Relaxed structures: Cs4Na4Tl4BiSb3

In Cs4Na4Tl4BiSb3, every Na atom was replaced by Cu, Ag or Hg. Each began in the structure of Cs4Na4Tl4BiSb3, and the atoms and the lattice relaxed within its symmetry.

Cs4Na4Tl4BiSb3 (R3m), relaxed in PBEsol (GPAW):
{"group": "R3m", "cell": {"a": 10.379, "c": 19.629}, "sites": [["Bi", "3a", 0, 0, 0.4722], ["Cs", "3a", 0, 0, 0.996], ["Cs", "9b", 0.1683, 0.3366, 0.3285], ["Na", "3a", 0, 0, 0.7947], ["Na", "9b", 0.0045, 0.5023, 0.7945], ["Sb", "9b", 0.0012, 0.5006, 0.4767], ["Tl", "3a", 0, 0, 0.2151], ["Tl", "9b", 0.1678, 0.3355, 0.5468]]}

Cs4Hg4Tl4BiSb3 (R3m), held on the lattice of Cs4Na4Tl4BiSb3, relaxed in PBEsol (GPAW):
{"group": "R3m", "cell": {"a": 10.376, "c": 19.651}, "sites": [["Bi", "3a", 0, 0, 0.4664], ["Cs", "3a", 0, 0, 0.001], ["Cs", "9b", 0.1688, 0.3375, 0.3301], ["Hg", "3a", 0, 0, 0.7642], ["Hg", "9b", 0.0028, 0.5014, 0.8011], ["Sb", "9b", 0.1744, 0.3488, 0.8149], ["Tl", "3a", 0, 0, 0.2251], ["Tl", "9b", 0.1722, 0.3444, 0.5409]]}
